Relaxed structures from a DFT study of interstitial As in SiC (F-43m)

They can include metastable forms and reference structures, such as a clean host or a free molecule. Learned potentials proposed many of the starting structures, and made any amorphous part.

A periodic cell (AsC72Si72, charge +2, atomic moments summing to 0.6 μB), relaxed in r2SCAN:
145
Lattice="-8.7134 -6.535 6.535 -8.7134 -6.535 -6.535 8.7134 -6.535 6.535" pbc="T T T"
Si -8.702 -6.533 -6.518
C -9.785 -7.62 -5.445
Si -8.697 -8.7 -4.367
Si -6.677 -6.287 -4.152
C -9.784 -9.788 -3.277
C -7.619 -7.605 -3.251
C -5.436 -5.338 -3.171
Si -8.679 -10.856 -2.184
Si -13.068 -10.808 -2.235
Si -10.881 -8.699 -2.194
Si -6.517 -8.705 -2.163
Si -4.366 -6.522 -2.159
C -14.235 -11.818 -1.175
C -9.769 -11.928 -1.086
C -11.975 -9.779 -1.1
C -7.609 -9.784 -1.088
C -3.269 -9.817 -1.079
C -9.804 -7.624 -1.089
C -5.436 -7.621 -1.082
C -3.272 -5.434 -1.087
Si -8.712 -13.065 0.004
Si -13.169 -12.59 0.045
Si -6.541 -10.898 0.001
Si -2.17 -10.897 0.005
Si -10.857 -10.823 -0.006
Si -8.706 -8.7 -0.007
Si -4.359 -8.722 0.003
Si -0.026 -8.688 -0.001
Si -6.525 -6.533 0.004
Si -2.198 -6.531 -0.001
Si -0.026 -4.391 -0.011
Si -4.358 -4.34 0.005
Si -2.167 -2.17 -0.002
C -9.771 -14.159 1.142
C -7.637 -11.98 1.09
C -3.256 -12 1.074
C 1.038 -11.901 1.097
C -9.788 -9.771 1.094
C -5.45 -9.815 1.085
C -1.11 -9.776 1.091
C -7.625 -7.622 1.074
C -3.283 -7.62 1.09
C 1.09 -7.621 1.08
C -1.102 -5.454 1.087
C -5.448 -5.433 1.09
C 1.067 -3.315 1.089
C -3.263 -3.244 1.073
C -14.249 -13.484 1.179
C -11.939 -11.846 1.154
Si -4.359 -10.937 2.138
Si -6.569 -8.726 2.139
Si -2.17 -4.316 2.142
Si -8.688 -15.255 2.222
Si -4.355 -15.227 2.158
Si -10.905 -13.07 2.189
Si -6.545 -13.085 2.162
Si -2.169 -13.07 2.175
Si -8.73 -10.895 2.171
Si -13.068 -10.799 2.245
Si -0.046 -10.838 2.199
Si -10.88 -8.694 2.193
Si -2.198 -8.7 2.169
Si 2.166 -8.695 2.193
Si -8.695 -6.547 2.184
Si -4.363 -6.525 2.162
Si 0.017 -6.532 2.156
Si 2.178 -4.386 2.189
C -5.453 -16.294 3.237
C -5.447 -12.021 3.232
C -3.272 -9.848 3.225
C -5.492 -7.626 3.22
C -1.07 -7.618 3.24
C -3.272 -5.389 3.223
C -9.805 -16.35 3.281
C -12.012 -14.174 3.257
C -7.624 -14.152 3.279
C -3.258 -14.158 3.254
C -9.823 -11.98 3.268
C -1.091 -11.974 3.274
C -11.969 -9.753 3.306
C -7.633 -9.821 3.255
C 1.074 -9.78 3.287
C -9.783 -7.621 3.281
C 3.26 -7.62 3.282
C 1.085 -5.452 3.272
C 3.259 -3.341 3.338
Si -4.547 -8.905 4.169
Si -2.036 -6.365 4.206
Si -4.352 -13.085 4.341
Si -6.583 -10.994 4.296
Si -8.71 -8.724 4.349
Si -6.541 -6.526 4.344
Si -8.709 -17.424 4.367
Si -10.898 -15.261 4.371
Si -6.535 -15.227 4.355
Si -8.742 -13.084 4.353
Si -0.014 -13.062 4.382
Si -10.894 -10.881 4.365
Si -2.187 -10.908 4.364
Si 2.167 -10.825 4.423
Si -0.007 -8.699 4.374
Si 4.357 -8.686 4.386
Si 2.169 -6.538 4.368
Si 4.359 -4.41 4.411
C -7.657 -16.289 5.439
C -9.834 -14.154 5.445
C -5.439 -14.155 5.444
C -7.654 -12.017 5.437
C -3.261 -12.006 5.44
C -5.489 -9.959 5.361
C -9.794 -9.802 5.448
C -9.782 -18.52 5.456
C 1.1 -11.983 5.456
C -1.064 -9.843 5.457
C 3.265 -9.763 5.481
C -7.591 -7.635 5.459
As -3.34 -7.628 5.506
C 1.075 -7.62 5.458
C 5.457 -7.62 5.463
C 3.257 -5.473 5.473
Si -6.611 -8.927 6.391
Si -6.593 -17.333 6.533
Si -4.353 -15.232 6.537
Si -6.537 -13.078 6.528
Si -2.173 -13.084 6.541
Si -4.35 -10.954 6.525
Si 4.358 -6.549 6.542
Si 0.025 -10.924 6.553
Si 2.169 -8.699 6.555
Si -2.014 -8.896 6.733
C -5.452 -16.315 7.636
C -3.265 -14.157 7.635
C -5.447 -11.995 7.63
C -1.069 -12.014 7.634
C 1.082 -9.802 7.634
C -5.371 -8.25 7.558
C 3.261 -7.619 7.62
C -3.217 -9.939 7.679
Si -4.357 -13.081 8.731
Si 2.179 -10.881 8.714
Si -2.138 -10.984 8.77
Si -4.262 -8.935 8.843
C -3.263 -12.019 9.843
C 1.09 -11.975 9.804
Si -2.162 -13.085 10.918

A periodic cell (AsC72Si72, charge +4, atomic moments summing to 0.2 μB), relaxed in r2SCAN:
145
Lattice="-8.7134 -6.535 6.535 -8.7134 -6.535 -6.535 8.7134 -6.535 6.535" pbc="T T T"
As -8.71 -6.537 -6.318
C -9.861 -7.682 -5.381
Si -8.696 -8.757 -4.306
Si -6.492 -6.551 -4.307
C -7.624 -7.624 -3.267
C -5.435 -5.436 -3.259
Si -13.032 -10.868 -2.186
Si -4.391 -10.875 -2.174
Si -10.889 -8.713 -2.176
Si -6.536 -8.718 -2.173
Si -8.713 -6.534 -2.176
Si -4.355 -6.536 -2.175
C -14.121 -11.954 -1.069
C -9.801 -11.981 -1.087
C -11.971 -9.794 -1.083
C -7.623 -9.81 -1.095
C -3.269 -9.803 -1.102
C -9.801 -7.623 -1.092
C -5.441 -7.629 -1.096
C -3.278 -5.453 -1.082
Si -13.035 -13.073 0.014
Si -4.391 -13.067 0.014
Si -10.889 -10.896 -0.004
Si -6.541 -10.894 0
Si -2.231 -10.837 0.033
Si -8.717 -8.734 -0.031
Si -4.361 -8.707 0.003
Si -0.003 -8.679 0.015
Si -6.518 -6.532 -0.03
Si -2.177 -6.533 0.001
Si -4.363 -4.361 -0.003
Si 0.003 -4.39 0.014
Si -2.217 -2.216 -0.001
C -9.805 -14.154 1.085
C -11.974 -11.975 1.094
C -7.622 -11.985 1.086
C -3.26 -11.99 1.075
C -9.792 -9.797 1.096
C -5.442 -9.805 1.087
C -1.08 -9.809 1.077
C -7.6 -7.649 1.055
C -3.262 -7.628 1.083
C 1.091 -7.618 1.093
C -5.454 -5.458 1.097
C -1.091 -5.451 1.094
C -3.277 -3.277 1.095
C 1.079 -3.259 1.076
C 1.147 -11.921 1.154
Si -8.712 -6.535 1.943
Si -10.928 -8.751 2.137
Si -8.708 -15.217 2.161
Si -10.89 -13.071 2.177
Si -6.537 -13.069 2.177
Si -2.221 -13.052 2.228
Si -13.065 -10.893 2.176
Si -8.719 -10.923 2.162
Si -4.357 -10.887 2.181
Si -0.018 -10.847 2.229
Si -6.521 -8.728 2.168
Si -2.18 -8.706 2.183
Si 2.175 -8.705 2.179
Si -4.326 -6.53 2.163
Si 0 -6.535 2.183
Si -2.175 -4.364 2.179
Si 2.179 -4.363 2.182
C -9.825 -16.306 3.252
C -11.991 -14.152 3.26
C -7.622 -14.156 3.268
C -3.278 -14.167 3.276
C -9.804 -11.985 3.268
C -5.436 -11.988 3.259
C -1.089 -11.981 3.268
C -11.975 -9.795 3.275
C -7.602 -9.834 3.252
C -3.258 -9.808 3.262
C 1.094 -9.79 3.276
C -9.777 -7.598 3.288
C -5.414 -7.646 3.252
C -1.087 -7.625 3.265
C 3.264 -7.622 3.268
C -3.264 -5.447 3.268
C 1.087 -5.444 3.264
C -1.095 -3.279 3.276
C 3.258 -3.261 3.261
Si -8.693 -17.203 4.346
Si -6.511 -15.212 4.349
Si -10.916 -10.927 4.349
Si -8.733 -8.934 4.346
Si 4.319 -8.735 4.348
Si -8.713 -6.535 4.3
Si -6.314 -6.515 4.346
Si -10.912 -15.216 4.36
Si -8.713 -13.07 4.356
Si -4.358 -13.067 4.36
Si -6.515 -10.924 4.359
Si -2.178 -10.886 4.362
Si 2.175 -10.89 4.358
Si -4.323 -8.729 4.361
Si -0.001 -8.701 4.36
Si -2.171 -6.535 4.357
Si 2.17 -6.534 4.356
Si 0.001 -4.368 4.36
C -9.804 -14.155 5.445
C -7.622 -11.984 5.444
C -3.271 -11.975 5.439
C 1.089 -11.982 5.443
C -5.444 -9.802 5.433
C -1.09 -9.794 5.441
C -7.649 -7.599 5.389
C -3.263 -7.624 5.446
C 1.088 -7.623 5.448
C 3.263 -5.445 5.446
C -7.597 -16.3 5.466
C -5.435 -14.151 5.452
C -9.83 -9.839 5.466
C 3.258 -9.81 5.451
C 5.408 -7.651 5.467
Si -6.496 -17.387 6.534
Si -4.35 -15.243 6.532
Si -6.535 -13.07 6.536
Si -2.195 -13.072 6.505
Si -4.352 -10.897 6.538
Si 0.005 -10.87 6.504
Si -2.173 -8.711 6.535
Si 2.175 -8.708 6.531
Si 0 -6.535 6.532
Si -6.481 -8.767 6.569
C -5.435 -16.327 7.63
C -3.259 -14.146 7.632
C -5.451 -11.976 7.618
C -1.112 -11.955 7.591
C -3.271 -9.799 7.623
C 1.079 -9.807 7.631
C -5.454 -7.614 7.611
C 3.261 -7.629 7.629
Si -4.387 -13.074 8.697
Si -2.192 -10.877 8.703
Si 2.215 -10.853 8.672
Si -4.355 -8.717 8.717
Si 4.352 -8.711 8.711
C -3.299 -11.959 9.786
C 1.064 -12.006 9.824
C 3.263 -9.809 9.809
Si -2.4 -13.09 10.881
C -1.064 -12.005 11.923

A periodic cell (AsC36Si36, charge +5), relaxed in HSE06:
73
Lattice="0 -4.3567 8.7134 8.7134 0 4.3567 -4.3567 8.7134 0" pbc="T T T"
As 0.033 0.034 0.051
C 1.135 1.142 1.137
C -1.053 3.317 1.138
Si 2.2 0.03 2.238
Si 0.002 2.205 2.226
Si 2.205 4.178 2.211
Si -2.176 4.376 2.215
Si -0.177 6.561 2.221
C 1.121 -1.06 3.31
C -1.056 1.119 3.304
C 3.311 1.107 3.293
C 1.107 3.261 3.321
C -1.094 5.452 3.323
C 3.26 5.518 3.265
C 1.162 7.617 3.265
Si 0.032 0.032 4.394
Si 4.36 0.052 4.419
Si -2.127 2.213 4.375
Si 2.215 2.18 4.407
Si 6.547 2.256 4.416
Si 0.022 4.372 4.397
Si 4.407 4.364 4.414
Si -2.17 6.566 4.405
Si 2.191 6.551 4.588
C 3.307 -1.076 5.468
C 1.122 1.111 5.479
C 5.491 1.112 5.462
C -1.058 3.292 5.476
C 3.291 3.304 5.464
C -3.25 5.462 5.499
C 1.094 5.454 5.511
C 5.46 5.484 5.473
C 3.294 7.652 5.539
Si 2.211 0.021 6.542
Si 0.025 2.198 6.544
Si 4.398 2.214 6.543
Si -2.107 4.407 6.546
Si 0.057 -2.107 6.551
Si 4.377 -2.14 6.59
Si 6.545 0.06 6.61
Si 2.219 4.381 6.569
Si 4.412 6.545 6.616
C 3.323 1.099 7.622
C 1.099 3.311 7.632
C 5.476 -1.058 7.658
C 1.139 -1.047 7.665
C -1.043 1.126 7.668
C -3.191 3.303 7.66
C 5.462 3.284 7.664
C -1.055 5.472 7.659
C 3.287 5.464 7.672
Si 2.21 2.201 8.534
Si 2.225 -2.15 8.722
Si 6.576 -2.122 8.738
Si 0.012 0.006 8.722
Si 4.402 0.027 8.738
Si 0.026 4.392 8.739
Si 4.414 4.411 8.722
Si -2.131 2.183 8.761
C 5.462 -3.208 9.814
C 3.318 -1.084 9.819
C 7.66 -1.059 9.837
C 5.516 1.098 9.819
C -1.085 3.318 9.825
C 1.155 1.152 9.872
C 3.265 3.261 9.873
Si 4.391 -2.147 10.936
Si 6.597 0.018 10.93
Si 2.206 2.204 10.915
Si 4.583 2.194 10.907
Si 2.201 4.583 10.91
C 7.659 -3.181 12.024
C 5.47 -1.041 12.006

A periodic cell (AsC36Si36, charge +4, net moment 1 μB), relaxed in HSE06:
73
Lattice="0 -4.3567 8.7134 8.7134 0 4.3567 -4.3567 8.7134 0" pbc="T T T"
As 0.014 -0.009 0.27
C -1.072 3.258 1.094
C 1.146 1.141 1.196
Si -0.013 2.222 2.247
Si 2.157 4.34 2.207
Si -2.164 4.358 2.175
Si -0.026 6.521 2.202
Si 2.217 -0.013 2.253
C 1.081 -1.095 3.306
C -1.087 1.096 3.292
C 3.274 1.091 3.315
C 1.09 3.273 3.31
C -1.104 5.432 3.301
C 3.245 5.41 3.327
C 1.054 7.599 3.322
Si 0.01 0.03 4.38
Si 4.336 0.001 4.409
Si -2.169 2.175 4.384
Si 2.179 2.18 4.396
Si 6.502 2.213 4.408
Si 4.359 4.329 4.406
Si 0.015 4.363 4.381
Si 2.151 6.506 4.393
Si -2.154 6.561 4.363
C 3.253 -1.102 5.491
C 1.095 1.09 5.478
C 5.463 1.072 5.461
C -1.065 3.249 5.463
C 3.268 3.26 5.478
C -3.293 5.416 5.497
C 1.079 5.445 5.481
C 5.441 5.449 5.459
C 3.215 7.572 5.548
Si 0.025 -1.961 6.538
Si 4.355 2.165 6.537
Si 2.167 4.346 6.539
Si -1.971 4.385 6.546
Si 4.375 -2.16 6.561
Si 2.195 0.029 6.559
Si 6.5 0.018 6.61
Si 0.025 2.17 6.566
Si 4.38 6.51 6.58
C -1.092 1.102 7.644
C 5.472 3.244 7.612
C -3.303 3.3 7.605
C 3.242 5.457 7.631
C 1.11 -1.05 7.675
C 5.443 -1.092 7.667
C 3.286 1.101 7.662
C 1.1 3.277 7.662
C -1.066 5.473 7.676
Si 4.359 4.348 8.522
Si 6.53 -2.171 8.748
Si 2.2 -2.146 8.748
Si 4.349 -0.014 8.741
Si 2.155 2.155 8.716
Si 0.001 4.351 8.746
Si 0.002 0.031 8.757
Si -2.143 2.145 8.773
C 5.415 -3.245 9.821
C 3.261 -1.082 9.841
C 7.609 -1.055 9.808
C 1.096 1.108 9.846
C 5.46 1.071 9.817
C -1.101 3.276 9.824
C 3.292 3.291 9.865
Si 4.332 -2.166 10.932
Si 6.535 0.006 10.927
Si 4.325 1.969 10.912
Si 1.964 4.336 10.905
Si 4.346 4.368 10.876
C 7.654 -3.29 11.945
C 5.453 -1.095 11.999

A periodic cell (AsC36Si36, charge +3), relaxed in HSE06:
73
Lattice="0 -4.3567 8.7134 8.7134 0 4.3567 -4.3567 8.7134 0" pbc="T T T"
Si -4.159 8.473 0.119
C 1.111 1.085 1.028
C -1.057 3.313 1.112
Si 2.227 0.017 2.122
Si 0.022 2.174 2.146
Si 0.028 6.497 2.132
Si -2.172 4.369 2.195
C 1.115 -1.058 3.188
C -1.071 1.1 3.211
C 3.299 1.087 3.224
C 1.115 3.249 3.224
C -1.04 5.434 3.221
C 3.269 5.45 3.234
C 1.084 7.585 3.25
Si -1.991 6.7 4.174
Si 0.035 0.046 4.271
Si 4.404 0.029 4.307
Si 2.205 2.172 4.309
Si 0.029 4.329 4.319
Si 4.325 4.385 4.34
Si 2.186 6.503 4.331
Si 6.365 2.423 4.515
C 3.351 -1.059 5.407
C 1.138 1.061 5.393
C 5.479 1.09 5.405
C -1.024 3.198 5.409
C 3.278 3.252 5.409
C 1.091 5.423 5.396
C 5.462 5.412 5.443
C 3.277 7.571 5.449
As -3.275 5.412 5.455
Si -0.001 -1.725 6.521
Si 2.256 0.022 6.474
Si 6.564 -0.004 6.51
Si 0.06 2.119 6.492
Si 4.359 2.146 6.485
Si 2.156 4.33 6.466
Si 0.044 6.52 6.493
Si 4.383 6.491 6.531
Si -1.95 4.15 6.692
C 5.471 -1.101 7.582
C -1.044 1.045 7.594
C 3.309 1.066 7.577
C -3.18 3.129 7.632
C 1.11 3.232 7.586
C 5.461 3.211 7.558
C -1.006 5.43 7.634
C 3.232 5.418 7.553
C 1.183 -0.996 7.654
Si 4.187 4.16 8.497
Si 2.17 2.088 8.636
Si 2.23 -2.191 8.68
Si 6.55 -2.188 8.664
Si 0.038 0.03 8.732
Si 4.382 -0.022 8.672
Si -2.107 2.082 8.732
Si 6.551 2.158 8.678
Si 0.06 4.332 8.7
C 7.579 -0.981 9.702
C 3.252 3.145 9.717
C 5.501 -3.276 9.795
C 3.299 -1.103 9.767
C 1.119 1.075 9.787
C 5.445 1.092 9.752
C -1.05 3.246 9.773
Si 2.069 4.132 10.705
Si 4.374 -2.18 10.864
Si 2.206 -0.022 10.861
Si 6.509 0.055 10.852
Si 4.376 2.129 10.853
C 7.692 -3.891 11.933
C 5.409 -1.031 11.94
C 7.573 -2.63 12.021

A periodic cell (AsC36Si36, charge +2, net moment 1 μB), relaxed in HSE06:
73
Lattice="0 -4.3567 8.7134 8.7134 0 4.3567 -4.3567 8.7134 0" pbc="T T T"
Si -4.229 8.48 0.109
C 1.095 1.079 1.027
C -1.054 3.354 1.146
Si 2.221 0.017 2.116
Si 0.02 2.187 2.141
Si 0.039 6.504 2.136
Si -2.165 4.383 2.21
C 1.118 -1.057 3.19
C -1.072 1.113 3.2
C 3.303 1.084 3.222
C 1.117 3.252 3.23
C -1.038 5.449 3.233
C 3.271 5.446 3.24
C 1.102 7.588 3.235
Si -1.998 6.698 4.184
Si 4.424 0.028 4.299
Si 0.032 0.058 4.257
Si 2.211 2.172 4.308
Si 0.026 4.334 4.323
Si 4.337 4.38 4.342
Si 2.189 6.508 4.336
Si 6.427 2.414 4.522
C 3.355 -1.056 5.402
C 1.137 1.066 5.389
C 5.49 1.092 5.406
C -1.036 3.204 5.412
C 3.283 3.25 5.412
C 1.091 5.421 5.4
As -3.298 5.422 5.467
C 5.464 5.412 5.453
C 3.276 7.542 5.487
Si -0.069 -1.727 6.519
Si 2.248 0.013 6.469
Si 6.565 -0.009 6.51
Si 0.052 2.121 6.49
Si 4.369 2.14 6.482
Si 2.16 4.328 6.47
Si 0.039 6.52 6.494
Si 4.38 6.482 6.544
Si -1.976 4.156 6.696
C 5.465 -1.104 7.583
C 1.167 -1.001 7.634
C -1.047 1.045 7.592
C 3.305 1.055 7.563
C -3.19 3.126 7.645
C 1.107 3.228 7.582
C 5.463 3.212 7.559
C -1.011 5.427 7.635
C 3.236 5.404 7.566
Si 4.192 4.148 8.509
Si 2.171 2.075 8.625
Si 2.209 -2.194 8.674
Si 6.553 -2.185 8.664
Si 0.035 0.025 8.73
Si 4.375 -0.025 8.67
Si -2.114 2.084 8.733
Si 6.548 2.157 8.676
Si 0.065 4.334 8.704
C 7.577 -0.949 9.663
C 3.249 3.108 9.69
C 5.516 -3.283 9.795
C 3.295 -1.111 9.767
C 1.119 1.07 9.782
C 5.441 1.09 9.751
C -1.047 3.245 9.773
Si 2.143 4.146 10.712
Si 6.506 0.05 10.847
Si 4.39 -2.184 10.867
Si 2.207 -0.02 10.863
Si 4.372 2.131 10.852
C 7.738 -3.904 11.892
C 7.567 -2.605 12.026
C 5.418 -1.034 11.952

A periodic cell (AsC36Si36, charge +1, net moment 2 μB), relaxed in HSE06:
73
Lattice="0 -4.3567 8.7134 8.7134 0 4.3567 -4.3567 8.7134 0" pbc="T T T"
Si -4.207 8.487 0.048
C 1.103 1.078 1.015
C -1.075 3.345 1.137
Si 2.217 0.019 2.111
Si 0.012 2.183 2.12
Si 0.028 6.499 2.143
Si -2.172 4.374 2.205
C 1.119 -1.055 3.193
C -1.068 1.111 3.198
C 3.299 1.089 3.22
C 1.113 3.252 3.22
C -1.049 5.441 3.236
C 3.254 5.467 3.239
C 1.067 7.575 3.239
Si -2.009 6.687 4.196
Si 4.415 0.027 4.3
Si 0.031 0.053 4.266
Si 2.209 2.177 4.304
Si 0.026 4.333 4.319
Si 4.32 4.405 4.341
Si 2.181 6.528 4.334
Si 6.405 2.409 4.466
C 3.351 -1.059 5.406
C 1.142 1.07 5.387
C 5.479 1.096 5.402
C -1.027 3.199 5.408
C 3.277 3.259 5.411
C 1.092 5.423 5.399
As -3.306 5.421 5.491
C 5.461 5.416 5.458
C 3.291 7.555 5.471
Si 2.254 0.018 6.474
Si 6.571 -0.004 6.494
Si 0.056 2.116 6.493
Si 4.371 2.147 6.478
Si 2.159 4.332 6.474
Si 0.042 6.519 6.497
Si 4.378 6.493 6.54
Si -0.079 -1.741 6.588
Si -1.97 4.145 6.694
C 5.475 -1.104 7.582
C 1.199 -0.985 7.635
C -1.032 1.028 7.593
C 3.312 1.064 7.561
C -3.15 3.086 7.642
C 1.106 3.228 7.586
C 5.459 3.215 7.564
C -1.004 5.421 7.637
C 3.237 5.408 7.568
Si 4.188 4.15 8.523
Si 2.171 2.074 8.629
Si 2.216 -2.19 8.67
Si 6.561 -2.185 8.683
Si 0.039 0.006 8.733
Si 4.381 -0.022 8.664
Si -2.099 2.065 8.733
Si 6.55 2.156 8.672
Si 0.072 4.334 8.717
C 7.594 -0.954 9.681
C 5.445 1.09 9.747
C 3.238 3.105 9.691
C 5.519 -3.285 9.81
C 3.3 -1.105 9.765
C 1.111 1.069 9.784
C -1.048 3.241 9.775
Si 2.153 4.148 10.766
Si 4.394 -2.172 10.873
Si 2.207 -0.014 10.86
Si 6.505 0.045 10.851
Si 4.375 2.136 10.851
C 7.79 -3.938 11.853
C 7.523 -2.602 12.011
C 5.375 -0.988 11.957

A periodic cell (AsC36Si36, net moment 1 μB), relaxed in HSE06:
73
Lattice="0 -4.3567 8.7134 8.7134 0 4.3567 -4.3567 8.7134 0" pbc="T T T"
Si -4.09 8.467 0.157
C 1.174 1.081 1.099
C -1.064 3.282 1.092
Si 0.03 2.175 2.136
Si 0.069 6.533 2.147
Si 2.264 0.014 2.158
Si -2.153 4.341 2.182
C 1.133 -1.063 3.208
C -1.062 1.113 3.21
C 3.329 1.1 3.244
C 1.12 3.261 3.228
C -1.028 5.441 3.215
C 3.258 5.482 3.241
C 1.106 7.639 3.239
Si -2 6.671 4.197
Si 0.027 0.042 4.277
Si 4.43 0.036 4.317
Si 2.216 2.178 4.311
Si 0.036 4.346 4.319
Si 4.329 4.41 4.333
Si 2.211 6.574 4.326
Si 6.424 2.343 4.379
C 3.344 -1.057 5.405
C 1.139 1.065 5.39
C 5.488 1.099 5.417
C -1.026 3.207 5.403
C 3.279 3.267 5.412
C 1.101 5.449 5.39
As -3.318 5.419 5.476
C 5.477 5.404 5.463
C 3.32 7.553 5.507
Si 2.213 -0.017 6.486
Si 6.581 0.003 6.502
Si 0.054 2.118 6.49
Si 4.367 2.142 6.48
Si 2.157 4.346 6.469
Si 0.033 6.528 6.494
Si -0.212 -1.848 6.6
Si 4.393 6.48 6.558
Si -1.987 4.143 6.689
C 1.125 -1.068 7.625
C 5.46 -1.082 7.571
C -1.019 1.022 7.591
C 3.278 1.063 7.568
C 1.096 3.237 7.568
C 5.458 3.211 7.558
C -1.035 5.425 7.611
C 3.232 5.415 7.566
C -3.108 3.064 7.671
Si 4.181 4.156 8.513
Si 2.162 2.118 8.644
Si 2.206 -2.201 8.674
Si 6.528 -2.175 8.665
Si 0.039 -0.015 8.72
Si 4.368 -0.003 8.669
Si -2.069 2.048 8.743
Si 6.545 2.162 8.675
Si 0.042 4.336 8.682
C 5.445 -3.277 9.724
C 7.57 -0.95 9.674
C 3.211 3.185 9.711
C 3.286 -1.093 9.758
C 1.111 1.072 9.777
C 5.422 1.122 9.756
C -1.035 3.24 9.784
Si 4.396 -2.166 10.849
Si 6.494 0.062 10.848
Si 2.194 4.346 10.834
Si 2.21 -0.001 10.861
Si 4.354 2.204 10.874
C 7.245 -2.838 11.761
C 5.375 -0.978 11.945
C 3.642 4.719 11.969

A periodic cell (AsC36Si36, charge -3), relaxed in HSE06:
73
Lattice="0 -4.3567 8.7134 8.7134 0 4.3567 -4.3567 8.7134 0" pbc="T T T"
C 1.082 1.121 1.113
C -1.083 3.29 1.088
Si -2.165 4.421 2.135
Si 2.143 0.019 2.22
Si -0.006 2.209 2.203
Si 2.2 4.392 2.206
Si 0.014 6.586 2.18
C -1.081 5.492 3.242
C 1.061 -1.074 3.279
C -1.106 1.108 3.283
C 3.199 1.053 3.313
C 1.086 3.299 3.278
C 3.305 5.482 3.26
C 1.094 7.655 3.286
Si -2.179 2.303 4.286
Si 0.011 4.424 4.341
Si 4.401 4.372 4.313
Si -2.184 6.555 4.349
Si 2.207 6.573 4.35
Si -0.056 0.006 4.404
Si 4.345 0.009 4.381
Si 6.539 2.133 4.423
Si 2.163 2.196 4.367
C 3.277 3.283 5.413
C -1.046 3.355 5.437
C -3.218 5.419 5.433
C 1.114 5.485 5.429
C 5.475 5.493 5.401
C 3.287 7.651 5.447
C 3.253 -1.083 5.454
C 1.072 1.1 5.459
C 5.445 1.058 5.502
Si 0.059 -2.244 6.543
Si 4.362 -2.153 6.53
Si 2.169 0.023 6.545
As -2.119 1.066 6.52
Si 4.349 2.2 6.544
Si -2.133 4.396 6.538
Si 2.218 4.377 6.496
Si 4.372 6.556 6.52
Si 6.541 -0.004 6.563
Si 0.081 2.282 6.553
C 5.451 3.359 7.537
C 3.301 5.426 7.542
C 1.084 -1.082 7.619
C 5.461 -1.101 7.606
C 3.251 1.093 7.616
C -3.246 3.36 7.629
C 1.157 3.361 7.616
C -1.072 5.485 7.638
C -0.798 1.388 7.906
Si 6.54 -2.263 8.611
Si 0.01 -4.316 8.723
Si 2.172 -2.152 8.719
Si 0.041 0.026 8.742
Si 2.198 2.222 8.706
Si 0.002 4.377 8.709
Si 4.362 4.379 8.683
Si 4.391 -0.025 8.753
Si -2.144 2.295 8.765
C 5.163 1.459 9.514
C 7.755 -1.365 9.685
C 5.418 -3.26 9.812
C 3.224 -1.08 9.825
C 1.135 1.128 9.841
C 3.213 3.376 9.797
C -1.09 3.366 9.866
Si 6.237 -0.941 10.599
Si 4.239 -2.241 10.91
Si 4.309 2.314 10.879
Si 2.152 4.399 10.902
C 7.621 -3.261 12.001
C 5.318 -1.342 12.118

A periodic cell (AsC36Si36, charge -1), relaxed in HSE06:
73
Lattice="0 -4.3567 8.7134 8.7134 0 4.3567 -4.3567 8.7134 0" pbc="T T T"
C -1.102 3.274 1.123
As 1.176 1.119 1.201
Si 2.126 4.293 2.197
Si -2.208 4.355 2.192
Si 0.036 6.467 2.188
Si 2.372 -0.232 2.413
Si -0.179 2.318 2.42
C 1.06 -1.163 3.339
C -1.101 5.417 3.284
C 3.236 5.442 3.306
C 1.091 7.591 3.276
C -1.174 1.071 3.351
C 3.32 1.06 3.353
C 1.049 3.31 3.385
Si -0.035 -0.013 4.378
Si 4.393 -0.036 4.397
Si 2.166 2.188 4.367
Si 6.556 2.157 4.4
Si 4.34 4.341 4.357
Si -0.027 4.365 4.429
Si -2.197 6.474 4.392
Si 2.173 6.512 4.373
C 3.254 -1.115 5.407
C 1.06 1.119 5.404
C -1.132 3.231 5.448
C 3.264 3.253 5.449
C -3.302 5.382 5.446
C 5.459 1.068 5.478
C 1.089 5.444 5.459
C 5.422 5.435 5.461
C 3.257 7.625 5.459
Si -0.09 -2.208 6.437
Si 2.162 0.036 6.455
Si -0.03 2.163 6.543
Si 4.343 2.169 6.544
Si -2.215 4.286 6.522
Si 2.16 4.332 6.537
Si 0.001 6.538 6.526
Si 4.339 6.516 6.547
Si 6.53 -0.011 6.566
C 0.909 -1.024 7.345
C -1.082 5.341 7.535
C 5.452 -1.117 7.599
C -1.098 1.057 7.636
C 3.236 1.096 7.605
C -3.293 3.181 7.588
C 5.432 3.242 7.629
C 1.063 3.251 7.622
C 3.245 5.417 7.622
Si 2.409 -1.818 8.006
Si 6.488 -2.203 8.684
Si 0.042 -0.057 8.71
Si 4.288 -0.093 8.671
Si -2.187 2.137 8.72
Si 2.164 2.166 8.699
Si -0.038 4.328 8.713
Si 4.327 4.314 8.702
Si 6.457 2.141 8.767
C 2.054 -1.612 9.68
C 5.414 -3.306 9.796
C 7.542 -1.118 9.751
C 5.388 1.024 9.806
C 1.11 1.071 9.793
C -1.057 3.183 9.826
C 3.25 3.232 9.799
C 3.431 -1.073 10.063
Si 6.515 -0.027 10.898
Si 4.308 2.1 10.878
Si 2.139 4.309 10.861
Si 4.442 -2.224 11
C 7.566 -3.291 11.93
C 5.499 -1.112 12.051
Si 4.234 4.221 12.886
